Relaxed structures: Ti2TaPd3Ge3

In Ti2TaPd3Ge3, every Pd atom was replaced by Co, Ni or Ru. Each began in the structure of Ti2TaPd3Ge3, and the atoms and the lattice relaxed within its symmetry.

Ti2TaPd3Ge3 (Amm2), relaxed in PBE (Quantum ESPRESSO):
{"group": "Amm2", "cell": {"a": 3.776, "b": 11.426, "c": 6.641}, "sites": [["Ge", "2a", 0, 0, 0.9973], ["Ge", "4e", 0.5, 0.1662, 0.5006], ["Pd", "2b", 0.5, 0, 0.2548], ["Pd", "4e", 0.5, 0.1311, 0.8717], ["Ta", "2a", 0, 0, 0.5861], ["Ti", "4d", 0, 0.2061, 0.2086]]}

Ti2TaCo3Ge3 (Amm2), spin-polarized, relaxed in PBE (Quantum ESPRESSO):
{"group": "Amm2", "cell": {"a": 3.727, "b": 10.77, "c": 6.228}, "sites": [["Co", "2b", 0.5, 0, 0.2463], ["Co", "4e", 0.5, 0.1204, 0.8747], ["Ge", "2a", 0, 0, 0.0051], ["Ge", "4e", 0.5, 0.1705, 0.4978], ["Ta", "2a", 0, 0, 0.5766], ["Ti", "4d", 0, 0.2131, 0.2135]]}

Ti2TaNi3Ge3 (Amm2), relaxed in PBE (Quantum ESPRESSO):
{"group": "Amm2", "cell": {"a": 3.722, "b": 10.865, "c": 6.291}, "sites": [["Ge", "2a", 0, 0, 0.9969], ["Ge", "4e", 0.5, 0.1698, 0.5015], ["Ni", "2b", 0.5, 0, 0.7484], ["Ni", "4e", 0.5, 0.1239, 0.1274], ["Ta", "2a", 0, 0, 0.4198], ["Ti", "4d", 0, 0.2107, 0.7885]]}

Ti2TaNi3Ge3 (Amm2), held on the lattice of Ti2TaPd3Ge3, relaxed in PBE (Quantum ESPRESSO):
{"group": "Amm2", "cell": {"a": 3.775, "b": 11.426, "c": 6.641}, "sites": [["Ge", "2a", 0, 0, 0.9997], ["Ge", "4e", 0.5, 0.1685, 0.5006], ["Ni", "2b", 0.5, 0, 0.7418], ["Ni", "4e", 0.5, 0.1267, 0.1313], ["Ta", "2a", 0, 0, 0.4146], ["Ti", "4d", 0, 0.2079, 0.79]]}
